Crystal record: Y8Cu3Au3Zn2 (I4/mmm)

This crystal was modelled from Y4Au3Zn (P4/mmm) by replacing 50% of the Au by Cu in an ordered pattern.

How was it computed?
We optimised the atoms and lattice with plane-wave r2SCAN in our DFT code, keeping the symmetry. We then ran the hybrid HSE06 (our DFT code) on the result. For comparison we relaxed it with PBEsol (our DFT code).

Computing times, on virtual CPUs of a shared AMD EPYC server
Method | k-points | One run
r2SCAN (our DFT code) | 7×7×7 | 83 s on 2 CPUs
r2SCAN (VASP) | 7×7×7 | not given
PBEsol (our DFT code) | 7×7×7 | 2 min on 1 CPU
r2SCAN+rVV10 (our DFT code) | 7×7×7 | 49 s on 2 CPUs
HISS (our DFT code) | 7×7×7 | 68 s on 16 CPUs
HSE06 (our DFT code) | 7×7×7 | 56 s on 16 CPUs
One run is the wall time to compute the 16-atom cell from scratch, at fixed geometry with those k-points, plus any analysis of its bands, orbitals and charges, which differs between methods.

HSE06 tends to make a metal's bands too wide and its moments too large, so a GGA is often nearer to measurement. The density of states is a broadened average over interpolated bands, and can be 20% or more from the value at the Fermi level itself.

What does the calculation predict?
Property | Method and value
Formation energy (eV/atom) | r2SCAN gives −0.545, PBEsol gives −0.502
Volume per atom (Å³) | r2SCAN gives 22.14, PBEsol gives 21.45
Bulk modulus (GPa) | PBEsol gives 82
Density of states within 0.4 eV of E_F (states/eV per atom) | r2SCAN gives 0.61, HSE06 gives 0.52, PBEsol gives 0.72
Shear modulus (GPa) | PBEsol gives 38
Debye temperature from elasticity (K) | PBEsol gives 262

It has no band gap in r2SCAN. It has none in HISS or HSE06 either.

What is known of its stability?
At 0 K, PBEsol finds no imaginary vibration at the zone centre.

Where are the atoms?
The crystal is tetragonal (I4/mmm). Its primitive cell in POSCAR format:
Y8Cu3Au3Zn2
1.0
3.5411 -3.5411 0
3.5411 3.5411 0
-3.5411 0 14.1243
Zn Y Cu Au
2 8 3 3
Direct
0.2515 0.7515 0.503
0.7485 0.2485 0.497
0.0623 0.0623 0.1247
0.5623 0.5623 0.1247
0.4377 0.4377 0.8753
0.9377 0.9377 0.8753
0.1869 0.1869 0.3737
0.6869 0.6869 0.3737
0.3131 0.3131 0.6263
0.8131 0.8131 0.6263
0 0.5 0
0.6278 0.1278 0.2557
0.3722 0.8722 0.7443
0.5 0 0
0.1244 0.6244 0.2488
0.8756 0.3756 0.7512